Relaxed structures: TiMoSe4

Hydrostatic pressure was applied to TiMoSe4. The atoms and the lattice relaxed at each pressure.

TiMoSe4 (Pmma), at 1 GPa, relaxed in PBE+D3(BJ) (VASP):
{"group": "Pmma", "cell": {"a": 12.293, "b": 3.316, "c": 5.833}, "sites": [["Mo", "2e", 0.25, 0, 0.6611], ["Se", "4i", 0.1146, 0, 0.3306], ["Se", "4j", 0.1175, 0.5, 0.8292], ["Ti", "2f", 0.25, 0.5, 0.1722]]}

TiMoSe4 (Pmma), at 2 GPa, relaxed in PBE+D3(BJ) (VASP):
{"group": "Pmma", "cell": {"a": 12.187, "b": 3.304, "c": 5.808}, "sites": [["Mo", "2e", 0.25, 0, 0.6609], ["Se", "4i", 0.1133, 0, 0.3305], ["Se", "4j", 0.1163, 0.5, 0.8296], ["Ti", "2f", 0.25, 0.5, 0.1724]]}

TiMoSe4 (Pmma), at 3 GPa, relaxed in PBE+D3(BJ) (VASP):
{"group": "Pmma", "cell": {"a": 12.1, "b": 3.291, "c": 5.785}, "sites": [["Mo", "2e", 0.25, 0, 0.6606], ["Se", "4i", 0.1122, 0, 0.3302], ["Se", "4j", 0.1154, 0.5, 0.8298], ["Ti", "2f", 0.25, 0.5, 0.1724]]}
